Relaxed structures: Hf2TaRu

In Hf2TaRu, every Ta atom was replaced by Ti or V. Each began in the structure of Hf2TaRu, and the atoms and the lattice relaxed within its symmetry.

Hf2TaRu (P4/mmm), relaxed in PBEsol (VASP):
{"group": "P4/mmm", "cell": {"a": 3.203, "c": 6.979}, "sites": [["Hf", "2g", 0, 0, 0.2712], ["Ru", "1d", 0.5, 0.5, 0.5], ["Ta", "1c", 0.5, 0.5, 0]]}

Hf2TaRu (P4/mmm), relaxed in rSCAN (VASP):
{"group": "P4/mmm", "cell": {"a": 3.217, "c": 7.087}, "sites": [["Hf", "2g", 0, 0, 0.2733], ["Ru", "1d", 0.5, 0.5, 0.5], ["Ta", "1c", 0.5, 0.5, 0]]}

Hf2TaRu (P4/mmm), relaxed in TM (VASP):
{"group": "P4/mmm", "cell": {"a": 3.213, "c": 7.034}, "sites": [["Hf", "2g", 0, 0, 0.2719], ["Ru", "1d", 0.5, 0.5, 0.5], ["Ta", "1c", 0.5, 0.5, 0]]}

Hf2TiRu (P4/mmm), unstable to distortion according to a learned potential, relaxed in PBEsol (VASP):
{"group": "P4/mmm", "cell": {"a": 3.197, "c": 6.943}, "sites": [["Hf", "2g", 0, 0, 0.2703], ["Ru", "1d", 0.5, 0.5, 0.5], ["Ti", "1c", 0.5, 0.5, 0]]}

Hf2TiRu (P4/mmm), unstable to distortion according to a learned potential, relaxed in rSCAN (VASP):
{"group": "P4/mmm", "cell": {"a": 3.22, "c": 7.027}, "sites": [["Hf", "2g", 0, 0, 0.2722], ["Ru", "1d", 0.5, 0.5, 0.5], ["Ti", "1c", 0.5, 0.5, 0]]}

Hf2TiRu (P4/mmm), unstable to distortion according to a learned potential, relaxed in TM (VASP):
{"group": "P4/mmm", "cell": {"a": 3.213, "c": 6.993}, "sites": [["Hf", "2g", 0, 0, 0.271], ["Ru", "1d", 0.5, 0.5, 0.5], ["Ti", "1c", 0.5, 0.5, 0]]}

Hf2VRu (P4/mmm), spin-polarized, not the ground state, relaxed in r2SCAN (VASP):
{"group": "P4/mmm", "cell": {"a": 3.282, "c": 6.541}, "sites": [["Hf", "2g", 0, 0, 0.2556], ["Ru", "1d", 0.5, 0.5, 0.5], ["V", "1c", 0.5, 0.5, 0]]}

Hf2VRu (P4/mmm), spin-polarized, not the ground state, relaxed in PBEsol (VASP):
{"group": "P4/mmm", "cell": {"a": 3.192, "c": 6.581}, "sites": [["Hf", "2g", 0, 0, 0.2559], ["Ru", "1d", 0.5, 0.5, 0.5], ["V", "1c", 0.5, 0.5, 0]]}

Hf2VRu (P4/mmm), spin-polarized, not the ground state, relaxed in rSCAN (VASP):
{"group": "P4/mmm", "cell": {"a": 3.28, "c": 6.525}, "sites": [["Hf", "2g", 0, 0, 0.2553], ["Ru", "1d", 0.5, 0.5, 0.5], ["V", "1c", 0.5, 0.5, 0]]}

Hf2VRu (P4/mmm), spin-polarized, not the ground state, relaxed in TM (VASP):
{"group": "P4/mmm", "cell": {"a": 3.241, "c": 6.558}, "sites": [["Hf", "2g", 0, 0, 0.255], ["Ru", "1d", 0.5, 0.5, 0.5], ["V", "1c", 0.5, 0.5, 0]]}

Hf2VRu (P4/mmm), held on the lattice of Hf2TaRu, relaxed in r2SCAN (VASP):
{"group": "P4/mmm", "cell": {"a": 3.22, "c": 7.093}, "sites": [["Hf", "2g", 0, 0, 0.2638], ["Ru", "1d", 0.5, 0.5, 0.5], ["V", "1c", 0.5, 0.5, 0]]}

Hf2VRu (P4/mmm), held on the lattice of Hf2TaRu, relaxed in PBEsol (VASP):
{"group": "P4/mmm", "cell": {"a": 3.203, "c": 6.979}, "sites": [["Hf", "2g", 0, 0, 0.2613], ["Ru", "1d", 0.5, 0.5, 0.5], ["V", "1c", 0.5, 0.5, 0]]}

Hf2VRu (P4/mmm), held on the lattice of Hf2TaRu, relaxed in rSCAN (VASP):
{"group": "P4/mmm", "cell": {"a": 3.217, "c": 7.087}, "sites": [["Hf", "2g", 0, 0, 0.2637], ["Ru", "1d", 0.5, 0.5, 0.5], ["V", "1c", 0.5, 0.5, 0]]}

Hf2VRu (P4/mmm), held on the lattice of Hf2TaRu, relaxed in TM (VASP):
{"group": "P4/mmm", "cell": {"a": 3.213, "c": 7.034}, "sites": [["Hf", "2g", 0, 0, 0.2623], ["Ru", "1d", 0.5, 0.5, 0.5], ["V", "1c", 0.5, 0.5, 0]]}
